Monoclinic BaMgYWO6 from first principles

BaMgYWO6 was derived from Ca2ScWO6 (C2/m) by replacing 50% of the Ca by Mg in an ordered pattern, then replacing Sc by Y, then replacing Ca by Ba.

The geometry is from r2SCAN (our DFT code, 500 eV cutoff) under symmetry constraints. Values from the hybrid HSE06 (our DFT code) and PBEsol (our DFT code) follow a separate relaxation.

Computing times, on virtual CPUs of a shared AMD EPYC server
Method | k-points | One run
r2SCAN (our DFT code) | 6×6×7 | 1.8 min on 1 CPU
PBEsol (our DFT code) | 6×6×7 | 62 s on 1 CPU
SCAN (VASP) | 6×6×7 | not given
HSE06 (our DFT code) | 6×6×7 | 95 s on 4 CPUs
One run is the wall time to compute the 10-atom cell from scratch, at fixed geometry with those k-points, plus any analysis of its bands, orbitals and charges, which differs between methods.

HSE06 tends to make a metal's bands too wide and its moments too large, so a GGA is often nearer to measurement. The density of states is a broadened average over interpolated bands, and can be 20% or more from the value at the Fermi level itself.

The crystal is monoclinic (Cm). Its primitive cell in extended XYZ format, in Å:
10
Lattice="4.8988 -2.9949 -0.0102 4.8988 2.9949 -0.0102 -3.3226 0 4.5412" pbc="T T T"
O 1.261 0 2.021
O 4.946 0 2.977
O 2.98 -1.633 3.43
O 3.686 1.263 0.774
O 3.686 -1.263 0.774
O 2.98 1.633 3.43
Mg -0.227 0 3.639
Ba 6.56 0 1.044
Y 0.04 0 0.021
W 3.225 0 2.234

Formation energy (eV/atom): r2SCAN gives −2.853, HSE06 gives −2.651, PBEsol gives −2.704
Volume per atom (Å³): r2SCAN gives 13.30, HSE06 gives 13.23, PBEsol gives 13.11
Bulk modulus (GPa): HSE06 gives 144, PBEsol gives 146
Density of states at E_F (states/eV per atom): r2SCAN gives 0.50, HSE06 gives 0.29, PBEsol gives 0.54
Shear modulus (GPa): HSE06 gives 72, PBEsol gives 64
Debye temperature from elasticity (K): HSE06 gives 460, PBEsol gives 437

It has no band gap in r2SCAN, and the states at the Fermi level are mainly W d. It has none in HSE06 either.

At 0 K, r2SCAN finds no imaginary vibration at the zone centre.